Relaxed structures from a DFT study of Ge on Mg's site in MgO (Fm-3m); neutral

They can include metastable forms, forms that only their symmetry keeps from distorting, and reference structures, such as a clean host or a free molecule. Many lattices were held, and may come from another functional.

A supercell with the defect (1 Ge, 31 Mg and 32 O atoms), relaxed in r2SCAN:
64
Lattice="0 8.3859 0 -8.3859 0 0 0 0 8.3859" pbc="T T T"
O -6.17 0 0
Mg -4.192 -0.001 0
O -2.213 0 0
Ge 0.001 0 0
Mg -6.271 2.114 0
O -4.192 2.112 0
Mg -2.114 2.114 0
O 0 2.214 0
O -6.273 4.193 0
Mg -4.192 4.192 0
O -2.112 4.192 0
Mg 0.001 4.193 0
O 0 6.171 0
Mg -6.271 6.271 0
O -4.192 6.273 0
Mg -2.114 6.271 0
Mg -6.271 0 2.114
O -4.192 0 2.113
Mg -2.114 0 2.115
O -6.293 2.092 2.093
Mg -4.192 2.097 2.098
O -2.092 2.092 2.093
Mg 0 2.114 2.115
Mg -6.288 4.193 2.098
O -4.193 4.192 2.101
Mg -2.097 4.193 2.098
O 0 4.193 2.113
O -6.293 6.293 2.093
Mg -4.192 6.288 2.098
O -2.092 6.293 2.093
Mg 0 6.271 2.115
O 0 -0.001 2.214
O -6.273 0 4.193
Mg -4.192 -0.001 4.193
O -2.112 -0.001 4.193
Mg 0.001 -0.001 4.193
Mg -6.288 2.097 4.193
O -4.192 2.101 4.193
Mg -2.097 2.097 4.193
O 0.001 2.112 4.193
O -6.284 4.192 4.193
Mg -4.193 4.192 4.193
O -2.101 4.192 4.193
Mg 0 4.192 4.193
Mg -6.288 6.288 4.193
O -4.193 6.284 4.193
Mg -2.097 6.288 4.193
O 0 6.273 4.193
O 0 -0.001 6.171
Mg -6.271 -0.001 6.272
O -4.192 -0.001 6.273
Mg -2.114 -0.001 6.271
O -6.293 2.092 6.293
Mg -4.192 2.097 6.288
O -2.092 2.092 6.293
Mg 0 2.114 6.271
Mg -6.288 4.192 6.288
O -4.193 4.192 6.285
Mg -2.097 4.192 6.288
O 0 4.192 6.273
O -6.293 6.293 6.293
Mg -4.192 6.288 6.288
O -2.092 6.293 6.293
Mg 0 6.271 6.271

A supercell with the defect (1 Ge, 107 Mg and 108 O atoms), relaxed in r2SCAN:
216
Lattice="0 12.5789 0 -12.5789 0 0 0 0 12.5789" pbc="T T T"
O -10.351 0 0
Mg -8.343 0 0
O -6.289 0 0
Mg -4.235 0 0
O -2.226 0 0
Ge 0 0 0
Mg -10.463 2.115 0
O -8.371 2.109 0
Mg -6.289 2.108 0
O -4.207 2.109 0
Mg -2.115 2.116 0
O 0 2.228 0
O -10.469 4.207 0
Mg -8.379 4.199 0
O -6.289 4.199 0
Mg -4.199 4.199 0
O -2.109 4.207 0
Mg 0 4.236 0
Mg -10.47 6.289 0
O -8.379 6.289 0
Mg -6.289 6.289 0
O -4.199 6.289 0
Mg -2.108 6.289 0
O 0 6.289 0
Mg 0 8.343 0
O -10.47 8.372 0
Mg -8.379 8.38 0
O -6.289 8.379 0
Mg -4.199 8.379 0
O -2.109 8.372 0
O 0 10.352 0
Mg -10.463 10.463 0
O -8.372 10.47 0
Mg -6.289 10.47 0
O -4.207 10.47 0
Mg -2.116 10.463 0
Mg -10.463 0 2.115
O -8.372 0 2.109
Mg -6.289 0 2.109
O -4.207 0 2.109
Mg -2.115 0 2.116
O -10.484 2.094 2.094
Mg -8.38 2.098 2.098
O -6.289 2.099 2.099
Mg -4.198 2.098 2.098
O -2.094 2.094 2.094
Mg 0 2.116 2.116
Mg -10.48 4.198 2.098
O -8.385 4.194 2.099
Mg -6.289 4.195 2.099
O -4.194 4.194 2.099
Mg -2.098 4.198 2.098
O 0 4.207 2.109
O -10.48 6.289 2.099
Mg -8.383 6.289 2.099
O -6.289 6.289 2.099
Mg -4.195 6.289 2.099
O -2.099 6.289 2.099
Mg 0 6.289 2.109
Mg -10.48 8.381 2.098
O -8.385 8.385 2.099
Mg -6.289 8.384 2.099
O -4.194 8.385 2.099
Mg -2.098 8.381 2.098
O 0 8.372 2.109
O -10.484 10.484 2.094
Mg -8.381 10.481 2.098
O -6.289 10.48 2.099
Mg -4.198 10.48 2.098
O -2.094 10.484 2.094
Mg 0 10.463 2.116
O 0 0 2.228
O -10.47 0 4.207
Mg -8.379 0 4.199
O -6.289 0 4.199
Mg -4.199 0 4.199
O -2.109 0 4.207
Mg 0 0 4.236
Mg -10.48 2.098 4.198
O -8.385 2.099 4.194
Mg -6.289 2.099 4.195
O -4.194 2.099 4.194
Mg -2.098 2.098 4.198
O 0 2.109 4.207
O -10.48 4.194 4.194
Mg -8.385 4.194 4.194
O -6.289 4.194 4.194
Mg -4.194 4.194 4.194
O -2.099 4.194 4.194
Mg 0 4.199 4.199
Mg -10.48 6.289 4.195
O -8.384 6.289 4.194
Mg -6.289 6.289 4.194
O -4.194 6.289 4.194
Mg -2.099 6.289 4.195
O 0 6.289 4.199
O -10.48 8.385 4.194
Mg -8.385 8.385 4.194
O -6.289 8.384 4.194
Mg -4.194 8.385 4.194
O -2.099 8.385 4.194
Mg 0 8.379 4.199
Mg -10.48 10.481 4.198
O -8.385 10.48 4.194
Mg -6.289 10.48 4.195
O -4.194 10.48 4.194
Mg -2.098 10.48 4.198
O 0 10.47 4.207
Mg -10.47 0 6.289
O -8.379 0 6.289
Mg -6.289 0 6.289
O -4.199 0 6.289
Mg -2.108 0 6.289
O 0 0 6.29
O -10.48 2.099 6.29
Mg -8.383 2.099 6.29
O -6.289 2.099 6.29
Mg -4.195 2.099 6.29
O -2.099 2.099 6.29
Mg 0 2.108 6.29
Mg -10.479 4.195 6.29
O -8.384 4.194 6.29
Mg -6.289 4.194 6.289
O -4.194 4.194 6.289
Mg -2.099 4.195 6.29
O 0 4.199 6.29
O -10.48 6.289 6.289
Mg -8.384 6.289 6.289
O -6.289 6.289 6.289
Mg -4.194 6.289 6.289
O -2.099 6.289 6.289
Mg 0 6.289 6.289
Mg -10.48 8.384 6.289
O -8.384 8.384 6.289
Mg -6.289 8.384 6.289
O -4.194 8.384 6.289
Mg -2.099 8.383 6.289
O 0 8.379 6.289
O -10.48 10.48 6.289
Mg -8.384 10.48 6.289
O -6.289 10.48 6.289
Mg -4.195 10.479 6.289
O -2.099 10.48 6.289
Mg 0 10.47 6.289
Mg 0 0 8.343
O -10.47 0 8.372
Mg -8.379 0 8.38
O -6.289 0 8.379
Mg -4.199 0 8.379
O -2.109 0 8.372
Mg -10.48 2.098 8.381
O -8.385 2.099 8.385
Mg -6.289 2.099 8.384
O -4.194 2.099 8.385
Mg -2.098 2.098 8.381
O 0 2.109 8.372
O -10.48 4.194 8.385
Mg -8.385 4.194 8.385
O -6.289 4.194 8.385
Mg -4.194 4.194 8.385
O -2.099 4.194 8.385
Mg 0 4.199 8.38
Mg -10.48 6.289 8.384
O -8.384 6.289 8.385
Mg -6.289 6.289 8.384
O -4.194 6.289 8.385
Mg -2.099 6.289 8.384
O 0 6.289 8.379
O -10.48 8.385 8.385
Mg -8.385 8.385 8.385
O -6.289 8.384 8.384
Mg -4.194 8.384 8.385
O -2.099 8.384 8.385
Mg 0 8.379 8.379
Mg -10.48 10.48 8.381
O -8.385 10.48 8.385
Mg -6.289 10.479 8.384
O -4.194 10.479 8.385
Mg -2.098 10.48 8.38
O 0 10.47 8.372
O 0 0 10.353
Mg -10.463 0 10.464
O -8.371 0 10.47
Mg -6.289 0 10.47
O -4.207 0 10.47
Mg -2.116 0 10.463
O -10.484 2.094 10.485
Mg -8.38 2.098 10.481
O -6.289 2.099 10.48
Mg -4.198 2.098 10.481
O -2.094 2.094 10.484
Mg 0 2.116 10.463
Mg -10.48 4.198 10.481
O -8.385 4.194 10.48
Mg -6.289 4.195 10.48
O -4.194 4.194 10.48
Mg -2.098 4.198 10.481
O 0 4.207 10.47
O -10.48 6.289 10.48
Mg -8.383 6.289 10.48
O -6.289 6.289 10.48
Mg -4.195 6.289 10.48
O -2.099 6.289 10.48
Mg 0 6.289 10.47
Mg -10.48 8.381 10.48
O -8.385 8.385 10.48
Mg -6.289 8.383 10.48
O -4.194 8.384 10.48
Mg -2.098 8.38 10.48
O 0 8.372 10.47
O -10.485 10.484 10.484
Mg -8.381 10.48 10.48
O -6.289 10.48 10.48
Mg -4.198 10.48 10.48
O -2.094 10.484 10.484
Mg 0 10.463 10.463

A supercell with the defect (1 Ge, 31 Mg and 32 O atoms), relaxed in HSE06 with r2SCAN's correction to the forces for the k-mesh:
64
Lattice="0 8.3936 0 -8.3936 0 0 0 0 8.3936" pbc="T T T"
O -6.18 -0.001 0
Mg -4.196 -0.001 0
O -2.211 0 0
Ge 0.001 0 0
Mg -6.276 2.116 0
O -4.196 2.114 0
Mg -2.116 2.117 0
O 0 2.212 0
O -6.278 4.196 0
Mg -4.196 4.196 0
O -2.114 4.196 0
Mg 0.001 4.197 0
O 0 6.181 0
Mg -6.276 6.276 0
O -4.196 6.278 0
Mg -2.116 6.276 0
Mg -6.276 -0.001 2.117
O -4.196 -0.001 2.115
Mg -2.116 -0.001 2.117
O -6.298 2.094 2.095
Mg -4.196 2.099 2.1
O -2.094 2.094 2.095
Mg 0 2.117 2.117
Mg -6.293 4.196 2.1
O -4.196 4.196 2.103
Mg -2.099 4.196 2.1
O 0 4.196 2.115
O -6.298 6.298 2.095
Mg -4.196 6.293 2.1
O -2.094 6.298 2.095
Mg 0 6.276 2.117
O 0 0 2.212
O -6.278 0 4.197
Mg -4.196 -0.001 4.197
O -2.114 0 4.197
Mg 0.001 -0.001 4.197
Mg -6.293 2.099 4.197
O -4.196 2.102 4.197
Mg -2.099 2.099 4.197
O 0.001 2.114 4.197
O -6.29 4.196 4.197
Mg -4.196 4.196 4.197
O -2.103 4.196 4.197
Mg 0 4.196 4.197
Mg -6.293 6.293 4.197
O -4.196 6.29 4.197
Mg -2.099 6.293 4.197
O 0.001 6.278 4.197
O 0 -0.001 6.181
Mg -6.276 -0.001 6.277
O -4.196 0 6.279
Mg -2.116 -0.001 6.276
O -6.298 2.094 6.299
Mg -4.196 2.099 6.294
O -2.094 2.094 6.299
Mg 0 2.116 6.277
Mg -6.293 4.196 6.294
O -4.196 4.196 6.291
Mg -2.099 4.196 6.294
O 0 4.196 6.279
O -6.298 6.298 6.299
Mg -4.196 6.293 6.294
O -2.094 6.298 6.299
Mg 0 6.276 6.277

A supercell with the defect (1 Ge, 31 Mg and 32 O atoms), relaxed in PBEsol with r2SCAN's correction to the forces for the k-mesh:
64
Lattice="0 8.4158 0 -8.4158 0 0 0 0 8.4158" pbc="T T T"
O -6.196 -0.001 0
Mg -4.207 0 0
O -2.217 0 0
Ge 0.001 0 0
Mg -6.294 2.12 0
O -4.207 2.119 0
Mg -2.12 2.121 0
O 0 2.218 0
O -6.296 4.207 0
Mg -4.207 4.207 0
O -2.119 4.207 0
Mg 0 4.208 0
O 0.001 6.197 0
Mg -6.294 6.294 0
O -4.207 6.296 0
Mg -2.12 6.294 0
Mg -6.294 -0.001 2.121
O -4.207 0 2.119
Mg -2.12 0 2.121
O -6.315 2.1 2.1
Mg -4.207 2.104 2.105
O -2.1 2.1 2.1
Mg 0 2.121 2.121
Mg -6.31 4.207 2.105
O -4.207 4.207 2.108
Mg -2.104 4.207 2.105
O 0.001 4.207 2.119
O -6.315 6.315 2.1
Mg -4.207 6.31 2.105
O -2.1 6.315 2.1
Mg 0.001 6.294 2.121
O 0.001 0 2.218
O -6.296 -0.001 4.208
Mg -4.207 0 4.208
O -2.119 0 4.208
Mg 0 0 4.208
Mg -6.31 2.104 4.208
O -4.207 2.108 4.208
Mg -2.104 2.104 4.208
O 0 2.119 4.208
O -6.307 4.207 4.208
Mg -4.207 4.207 4.208
O -2.108 4.207 4.208
Mg 0 4.207 4.208
Mg -6.31 6.31 4.208
O -4.207 6.307 4.208
Mg -2.104 6.31 4.208
O 0.001 6.296 4.208
O 0 -0.001 6.197
Mg -6.294 -0.001 6.295
O -4.207 -0.001 6.296
Mg -2.12 -0.001 6.295
O -6.315 2.099 6.316
Mg -4.207 2.104 6.311
O -2.1 2.1 6.316
Mg 0 2.121 6.295
Mg -6.31 4.207 6.311
O -4.207 4.207 6.308
Mg -2.104 4.207 6.311
O 0 4.207 6.296
O -6.315 6.315 6.316
Mg -4.207 6.31 6.311
O -2.1 6.315 6.316
Mg 0 6.294 6.295
